Sb2Ga3N3As2 (R3m)

Sb2Ga3N3As2 was built from In2Ga3N3As2 (R3m; itself made from GaN by substitution) by replacing In by Sb.

Method
The geometry is from rev-vdW-DF2 (VASP, 520 eV cutoff) under symmetry constraints.

Computing times, on virtual CPUs of a shared server
Method | k-points | One run
rev-vdW-DF2 (VASP) | 12×12×12 | 3 min on 16 CPUs
One run is the wall time to compute the 10-atom cell from scratch, at fixed geometry with those k-points, plus any analysis of its bands, orbitals and charges, which differs between methods.

A machine-learned potential finds that this structure, once disturbed, distorts and gains at least 59 meV per atom. The density of states is a broadened average over interpolated bands, and can be 20% or more from the value at the Fermi level itself.

Structure
{"space_group": "R3m (No. 160, hexagonal axes)", "abc_angstrom": [3.185, 3.185, 57.899], "angles": [90, 90, 120], "sites": [["N", "3a", 0, 0, 0.2513], ["N", "3a", 0, 0, 0.4403], ["N", "3a", 0, 0, 0.0616], ["Ga", "3a", 0, 0, 0.5973], ["Ga", "3a", 0, 0, 0.786], ["Ga", "3a", 0, 0, 0.4069], ["As", "3a", 0, 0, 0.64], ["As", "3a", 0, 0, 0.8289], ["Sb", "3a", 0, 0, 0.0239], ["Sb", "3a", 0, 0, 0.2139]]}

Properties
Property | rev-vdW-DF2
Formation energy (eV/atom) | −0.151
Volume per atom (Å³) | 16.95
Density of states at E_F (states/eV per atom) | 0.20

It has no band gap in rev-vdW-DF2, and the states at the Fermi level are mainly As p and Sb p.